Relaxed structures: MoV4N5

In MoV4N5 at 8 GPa, every N atom was replaced by C or P. Each began in the structure of MoV4N5, and the atoms and the lattice relaxed at 8 GPa within its symmetry.

MoV4N5 (R-3m), at 8 GPa, relaxed in r2SCAN (VASP):
{"group": "R-3m", "cell": {"a": 2.881, "c": 36.475}, "sites": [["Mo", "3a", 0, 0, 0], ["N", "3b", 0, 0, 0.5], ["N", "6c", 0, 0, 0.1021], ["N", "6c", 0, 0, 0.2953], ["V", "6c", 0, 0, 0.1999], ["V", "6c", 0, 0, 0.4048]]}

MoV4N5 (R-3m), at 8 GPa, relaxed in LDA (SIESTA):
{"group": "R-3m", "cell": {"a": 2.852, "c": 36.04}, "sites": [["Mo", "3a", 0, 0, 0], ["N", "3b", 0, 0, 0.5], ["N", "6c", 0, 0, 0.1021], ["N", "6c", 0, 0, 0.2955], ["V", "6c", 0, 0, 0.1999], ["V", "6c", 0, 0, 0.4048]]}

MoV4C5 (R-3m), at 8 GPa, relaxed in PBEsol (VASP):
{"group": "R-3m", "cell": {"a": 2.921, "c": 35.874}, "sites": [["C", "3b", 0, 0, 0.5], ["C", "6c", 0, 0, 0.1013], ["C", "6c", 0, 0, 0.2971], ["Mo", "3a", 0, 0, 0], ["V", "6c", 0, 0, 0.1995], ["V", "6c", 0, 0, 0.4023]]}

MoV4C5 (R-3m), at 8 GPa, relaxed in r2SCAN (VASP):
{"group": "R-3m", "cell": {"a": 2.941, "c": 36.114}, "sites": [["C", "3b", 0, 0, 0.5], ["C", "6c", 0, 0, 0.1012], ["C", "6c", 0, 0, 0.2971], ["Mo", "3a", 0, 0, 0], ["V", "6c", 0, 0, 0.1995], ["V", "6c", 0, 0, 0.4022]]}

MoV4C5 (R-3m), at 8 GPa, relaxed in LDA (SIESTA):
{"group": "R-3m", "cell": {"a": 2.909, "c": 35.767}, "sites": [["C", "3b", 0, 0, 0.5], ["C", "6c", 0, 0, 0.1014], ["C", "6c", 0, 0, 0.2969], ["Mo", "3a", 0, 0, 0], ["V", "6c", 0, 0, 0.1995], ["V", "6c", 0, 0, 0.4024]]}

MoV4P5 (R-3m), at 8 GPa, relaxed in PBEsol (VASP):
{"group": "R-3m", "cell": {"a": 3.321, "c": 41.285}, "sites": [["Mo", "3a", 0, 0, 0], ["P", "3b", 0, 0, 0.5], ["P", "6c", 0, 0, 0.1014], ["P", "6c", 0, 0, 0.2971], ["V", "6c", 0, 0, 0.2001], ["V", "6c", 0, 0, 0.4033]]}

MoV4P5 (R-3m), at 8 GPa, relaxed in r2SCAN (VASP):
{"group": "R-3m", "cell": {"a": 3.354, "c": 41.484}, "sites": [["Mo", "3a", 0, 0, 0], ["P", "3b", 0, 0, 0.5], ["P", "6c", 0, 0, 0.1012], ["P", "6c", 0, 0, 0.2973], ["V", "6c", 0, 0, 0.2009], ["V", "6c", 0, 0, 0.4036]]}

MoV4P5 (R-3m), at 8 GPa, relaxed in LDA (SIESTA):
{"group": "R-3m", "cell": {"a": 3.308, "c": 41.095}, "sites": [["Mo", "3a", 0, 0, 0], ["P", "3b", 0, 0, 0.5], ["P", "6c", 0, 0, 0.1014], ["P", "6c", 0, 0, 0.2971], ["V", "6c", 0, 0, 0.2001], ["V", "6c", 0, 0, 0.4033]]}
